Relaxed structures: LuSi2

One point defect at a time was put into LuSi2: Si vacancy; Lu vacancy. The perfect cell has 36 atoms. Its lattice was held, and the atoms relaxed.

LuSi2 (P6/mmm), relaxed in PBE (Quantum ESPRESSO):
{"group": "P6/mmm", "cell": {"a": 4.085, "c": 3.782}, "sites": [["Lu", "1a", 0, 0, 0], ["Si", "2d", "1/3", "2/3", 0.5]]}

A neutral Si vacancy in LuSi2 (P6/mmm), 36-atom cell, relaxed in PBE (Quantum ESPRESSO):
{"group": "R32", "cell": {"a": 14.15, "c": 11.345}, "sites": [["Lu", "9e", 0, 0.3356, 0.5], ["Lu", "9e", 0, 0.8308, 0.5], ["Lu", "18f", 0.0022, 0.8331, 0.8234], ["Si", "6c", 0, 0, 0.3371], ["Si", "9d", 0, 0.1138, 0], ["Si", "9d", 0, 0.5011, 0], ["Si", "9d", 0, 0.6732, 0], ["Si", "18f", 0.005, 0.1724, 0.6631], ["Si", "18f", 0.0193, 0.5024, 0.6693]]}

A neutral Lu vacancy in LuSi2 (P6/mmm), 36-atom cell, relaxed in PBE (Quantum ESPRESSO):
{"group": "R-3m", "cell": {"a": 14.15, "c": 11.345}, "sites": [["Lu", "6c", 0, 0, 0.3309], ["Lu", "9e", 0, 0.5, 0], ["Lu", "18h", 0.0047, 0.5023, 0.3331], ["Si", "18g", 0, 0.1671, 0.5], ["Si", "18g", 0, 0.3344, 0.5], ["Si", "36i", 0.0002, 0.1659, 0.1574]]}
